Relaxed structures: WMoO6

In a sheet of WMoO6, every Mo atom was replaced by S, Cr, Te or Re. Each began in the structure of WMoO6, and the atoms and the in-plane lattice relaxed within its symmetry.

A sheet of WSO6, unstable to distortion according to a learned potential, relaxed in PBEsol (VASP):
8
Lattice="3.1174 0 0 0 3.9194 0 0 0 18.8894" pbc="T T F"
O 1.559 3.44 5.389
W 1.559 3.639 7.092
O 1.559 1.512 7.214
O 0 3.362 8.078
O 0 1.474 10.69
S 0 0.853 11.976
O 1.559 3.813 11.968
O 0 1.505 13.242

A sheet of WCrO6, relaxed in PBEsol (VASP):
8
Lattice="3.5807 0 0 0 3.8368 0 0 0 19.2298" pbc="T T F"
O 1.79 3.722 6.505
W 1.79 3.619 8.207
O 1.79 1.814 8.423
O 0 3.83 8.823
O 1.79 3.818 10.589
O 0 1.923 10.835
Cr 0 0.336 11.041
O 0 0.121 12.592

A sheet of WTeO6, unstable to distortion according to a learned potential, relaxed in PBEsol (VASP):
8
Lattice="3.7646 0 0 0 3.764 0 0 0 19.3229" pbc="T T F"
O 1.882 0 6.517
W 1.882 0 8.22
O 1.882 1.882 8.437
O 0 0 8.779
O 1.882 0 10.533
O 0 1.882 10.705
Te 0 0 11.211
O 0 0 12.988

A sheet of WReO6, relaxed in PBEsol (VASP):
8
Lattice="3.7436 0 0 0 3.7663 0 0 0 19.3069" pbc="T T F"
O 1.872 0 6.493
W 1.872 0 8.19
O 1.872 1.883 8.47
O 0 0 8.795
O 1.872 0 10.613
O 0 1.883 10.929
Re 0 0 11.067
O 0 0 12.768

A sheet of WReO6, held on the lattice of WMoO6, relaxed in PBEsol (VASP):
8
Lattice="3.7146 0 0 0 3.8064 0 0 0 19.3215" pbc="T T F"
O 1.857 0 6.491
W 1.857 0 8.188
O 1.857 1.903 8.44
O 0 0 8.811
O 1.857 0 10.611
O 0 1.903 10.966
Re 0 0 11.09
O 0 0 12.79
